CrCu5As (P4/mmm)

CrCu5As was built from CrPt5As (P4/mmm) by replacing Pt by Cu.

VASP relaxed the cell in PBEsol, with PBE PAW potentials (Cr_pv, Cu, As), a 500 eV cutoff, Gaussian smearing of 0.1 eV. That geometry also served for r2SCAN (GPAW). A copy was also relaxed with the machine-learned potential PET-OMat-S.

Computing times, on virtual CPUs of a shared Intel Xeon server
Method | k-points | One run
PBEsol (VASP) | 9×9×5 | not given
r2SCAN (GPAW) | 9×9×5 | 2.3 min on 8 CPUs
PET-OMat-S | n/a | under 1 s on 1 CPU
PBEsol+DMFT (w2dynamics) | 12×12×6 | not given
One run is the wall time to compute the 7-atom cell from scratch, at fixed geometry with those k-points, plus any analysis of its bands, orbitals and charges, which differs between methods. DMFT's k-points and times are for primitive cells, which can have fewer atoms, and one run covers its bands and all the iterations of its loop.

In a related crystal, the magnetocrystalline anisotropy (positive for an easy axis) still moved with levels on about a quarter more k-points along each axis than its usual fine mesh. The anisotropy is the energy with the spins across an axis, as a mean over such directions, less that with them along it. Here that axis is the crystal's main axis of symmetry. It is the spin-orbit part alone, with no dipolar or shape energy, for a perfectly ordered crystal at 0 K, from the magnetic force theorem on a finer k-mesh than the one listed (in the first method, 18×18×9). In tests on 17 metals, PBEsol gave the measured sign for 16, but came within a factor of two for only 10. Bulk CrCu5As was computed with parallel spins. At its relaxed geometry under PBEsol, the lower of two antiparallel starts ends about 60 meV per magnetic atom lower, so the moment, gap and stability given are not the ground state's.

Property | PBEsol | PET-OMat-S | r2SCAN
Formation energy (eV/atom) | 0.251 | 0.219 | n/a
Spin moment per atom (μB) | 0.55 | n/a | 0.59
Volume per atom (Å³) | 13.39 | 14.05 | n/a
Magnetocrystalline anisotropy (positive for an easy axis), in meV/atom | −0.012 | n/a | n/a

It has no band gap in PBEsol, and the states at the Fermi level are mainly Cu d and Cr d. Dynamical mean-field theory (PBEsol+DMFT in w2dynamics; U = 4.5 eV and J = 0.7 eV on Cr d; a static U of 2 eV on As p) describes the paramagnet at 600 K. Such results depend on U and J, and some true Mott insulators stay metals. The paramagnet is a metal whose carriers scatter off the localised d electrons of Cr, so no mass enhancement is given. It has unscreened d moments of up to 4.2 μB.

At 0 K, PET-OMat-S finds no imaginary vibration in a supercell of 56 atoms. In PBEsol it is unstable against its elements.

Tetragonal, P4/mmm (No. 123), with a = 3.648 Å, c = 7.045 Å
Cr 1a (0, 0, 0)
As 1d (1/2, 1/2, 1/2)
Cu 1c (1/2, 1/2, 0), 4i (0, 1/2, 0.261)